ZrMoTe4 (P21/m)

The starting structure is that of MoTe2 (P2_1/m), with half of the Mo replaced by Zr in one ordered arrangement.

Method
Our DFT code relaxed the cell in rVV10, with our DFT code's soft PAW datasets, plane waves to 420 eV, Gaussian smearing of 0.1 eV. That geometry also served for r2SCAN (VASP).

Computing times, on virtual CPUs of a shared Intel Xeon (Granite Rapids) server
Method | k-points | One run
rVV10 (our DFT code) | 5×9×3 | 63 s on 4 CPUs
r2SCAN (VASP) | 5×9×3 | not given
One run is the wall time to compute the 12-atom cell from scratch, at fixed geometry with those k-points, plus any analysis of its bands, orbitals and charges, which differs between methods.

The density of states is a broadened average over interpolated bands, and can be 20% or more from the value at the Fermi level itself. The geometry comes from the rVV10 functional, which tends to make lattice constants too large, by up to about 3%. The k-mesh alone can make changes of about 3% in the density of states, so its trend here is hardly resolved.

Properties
Formation energy (eV/atom): rVV10 gives −0.453
Density of states within 0.4 eV of E_F (states/eV per atom): rVV10 gives 0.45, r2SCAN gives 0.37

Structure
Monoclinic, P21/m (No. 11), with a = 6.623 Å, b = 3.746 Å, c = 14.092 Å, β = 99.1°
Zr 2e (0.251, 1/4, 0.0032)
Mo 2e (0.678, 1/4, 0.4934)
Te 2e (0.463, 1/4, 0.6440), 2e (0.632, 1/4, 0.1359), 2e (0.123, 3/4, 0.1395), 2e (0.041, 1/4, 0.3974)